Relaxed structures: Ba3PtO4

In Ba3PtO4, every Ba atom was replaced by Ca or Sr. Each began in the structure of Ba3PtO4, and the atoms and the lattice relaxed within its symmetry.

Ba3PtO4 (I4/mmm), relaxed in HSE06 (our DFT code):
{"group": "I4/mmm", "cell": {"a": 6.375, "c": 7.132}, "sites": [["Ba", "2a", 0, 0, 0], ["Ba", "4d", 0, 0.5, 0.25], ["O", "8h", 0.2256, 0.2256, 0.5], ["Pt", "2b", 0, 0, 0.5]]}

Ba3PtO4 (I4/mmm), relaxed in PBEsol (our DFT code):
{"group": "I4/mmm", "cell": {"a": 6.338, "c": 7.027}, "sites": [["Ba", "2a", 0, 0, 0], ["Ba", "4d", 0, 0.5, 0.25], ["O", "8h", 0.2262, 0.2262, 0.5], ["Pt", "2b", 0, 0, 0.5]]}

Ba3PtO4 (I4/mmm), relaxed in LDA (Quantum ESPRESSO):
{"group": "I4/mmm", "cell": {"a": 6.317, "c": 6.942}, "sites": [["Ba", "2a", 0, 0, 0], ["Ba", "4d", 0, 0.5, 0.25], ["O", "8h", 0.2251, 0.2251, 0.5], ["Pt", "2b", 0, 0, 0.5]]}

Ba3PtO4 (I4/mmm), relaxed in SOGGA11 (VASP):
{"group": "I4/mmm", "cell": {"a": 6.388, "c": 7.277}, "sites": [["Ba", "2a", 0, 0, 0], ["Ba", "4d", 0, 0.5, 0.25], ["O", "8h", 0.2269, 0.2269, 0.5], ["Pt", "2b", 0, 0, 0.5]]}

Ca3PtO4 (I4/mmm), unstable to distortion according to a learned potential, relaxed in PBEsol (our DFT code):
{"group": "I4/mmm", "cell": {"a": 5.848, "c": 6.249}, "sites": [["Ca", "2a", 0, 0, 0], ["Ca", "4d", 0, 0.5, 0.25], ["O", "8h", 0.2407, 0.2407, 0.5], ["Pt", "2b", 0, 0, 0.5]]}

Ca3PtO4 (I4/mmm), unstable to distortion according to a learned potential, relaxed in r2SCAN (our DFT code):
{"group": "I4/mmm", "cell": {"a": 5.881, "c": 6.282}, "sites": [["Ca", "2a", 0, 0, 0], ["Ca", "4d", 0, 0.5, 0.25], ["O", "8h", 0.2407, 0.2407, 0.5], ["Pt", "2b", 0, 0, 0.5]]}

Ca3PtO4 (I4/mmm), unstable to distortion according to a learned potential, relaxed in LDA (Quantum ESPRESSO):
{"group": "I4/mmm", "cell": {"a": 5.792, "c": 6.127}, "sites": [["Ca", "2a", 0, 0, 0], ["Ca", "4d", 0, 0.5, 0.25], ["O", "8h", 0.241, 0.241, 0.5], ["Pt", "2b", 0, 0, 0.5]]}

Ca3PtO4 (I4/mmm), unstable to distortion according to a learned potential, relaxed in SOGGA11 (VASP):
{"group": "I4/mmm", "cell": {"a": 5.952, "c": 6.483}, "sites": [["Ca", "2a", 0, 0, 0], ["Ca", "4d", 0, 0.5, 0.25], ["O", "8h", 0.2392, 0.2392, 0.5], ["Pt", "2b", 0, 0, 0.5]]}

Sr3PtO4 (I4/mmm), unstable to distortion according to a learned potential, relaxed in HSE06 (our DFT code):
{"group": "I4/mmm", "cell": {"a": 6.123, "c": 6.691}, "sites": [["O", "8h", 0.2328, 0.2328, 0.5], ["Pt", "2b", 0, 0, 0.5], ["Sr", "2a", 0, 0, 0], ["Sr", "4d", 0, 0.5, 0.25]]}

Sr3PtO4 (I4/mmm), unstable to distortion according to a learned potential, relaxed in PBEsol (our DFT code):
{"group": "I4/mmm", "cell": {"a": 6.097, "c": 6.613}, "sites": [["O", "8h", 0.2333, 0.2333, 0.5], ["Pt", "2b", 0, 0, 0.5], ["Sr", "2a", 0, 0, 0], ["Sr", "4d", 0, 0.5, 0.25]]}

Sr3PtO4 (I4/mmm), unstable to distortion according to a learned potential, relaxed in r2SCAN (our DFT code):
{"group": "I4/mmm", "cell": {"a": 6.141, "c": 6.661}, "sites": [["O", "8h", 0.2332, 0.2332, 0.5], ["Pt", "2b", 0, 0, 0.5], ["Sr", "2a", 0, 0, 0], ["Sr", "4d", 0, 0.5, 0.25]]}

Sr3PtO4 (I4/mmm), unstable to distortion according to a learned potential, relaxed in LDA (Quantum ESPRESSO):
{"group": "I4/mmm", "cell": {"a": 6.043, "c": 6.493}, "sites": [["O", "8h", 0.2334, 0.2334, 0.5], ["Pt", "2b", 0, 0, 0.5], ["Sr", "2a", 0, 0, 0], ["Sr", "4d", 0, 0.5, 0.25]]}

Sr3PtO4 (I4/mmm), unstable to distortion according to a learned potential, relaxed in SOGGA11 (VASP):
{"group": "I4/mmm", "cell": {"a": 6.205, "c": 6.905}, "sites": [["O", "8h", 0.2322, 0.2322, 0.5], ["Pt", "2b", 0, 0, 0.5], ["Sr", "2a", 0, 0, 0], ["Sr", "4d", 0, 0.5, 0.25]]}

Sr3PtO4 (I4/mmm), held on the lattice of Ba3PtO4, relaxed in HSE06 (our DFT code):
{"group": "I4/mmm", "cell": {"a": 6.375, "c": 7.132}, "sites": [["O", "8h", 0.2301, 0.2301, 0.5], ["Pt", "2b", 0, 0, 0.5], ["Sr", "2a", 0, 0, 0], ["Sr", "4d", 0, 0.5, 0.25]]}

Sr3PtO4 (I4/mmm), held on the lattice of Ba3PtO4, relaxed in PBEsol (our DFT code):
{"group": "I4/mmm", "cell": {"a": 6.338, "c": 7.027}, "sites": [["O", "8h", 0.2307, 0.2307, 0.5], ["Pt", "2b", 0, 0, 0.5], ["Sr", "2a", 0, 0, 0], ["Sr", "4d", 0, 0.5, 0.25]]}

Sr3PtO4 (I4/mmm), held on the lattice of Ba3PtO4, relaxed in r2SCAN (our DFT code):
{"group": "I4/mmm", "cell": {"a": 6.4, "c": 7.114}, "sites": [["O", "8h", 0.2306, 0.2306, 0.5], ["Pt", "2b", 0, 0, 0.5], ["Sr", "2a", 0, 0, 0], ["Sr", "4d", 0, 0.5, 0.25]]}

Sr3PtO4 (I4/mmm), held on the lattice of Ba3PtO4, relaxed in LDA (Quantum ESPRESSO):
{"group": "I4/mmm", "cell": {"a": 6.317, "c": 6.942}, "sites": [["O", "8h", 0.2303, 0.2303, 0.5], ["Pt", "2b", 0, 0, 0.5], ["Sr", "2a", 0, 0, 0], ["Sr", "4d", 0, 0.5, 0.25]]}

Sr3PtO4 (I4/mmm), held on the lattice of Ba3PtO4, relaxed in SOGGA11 (VASP):
{"group": "I4/mmm", "cell": {"a": 6.388, "c": 7.277}, "sites": [["O", "8h", 0.2301, 0.2301, 0.5], ["Pt", "2b", 0, 0, 0.5], ["Sr", "2a", 0, 0, 0], ["Sr", "4d", 0, 0.5, 0.25]]}
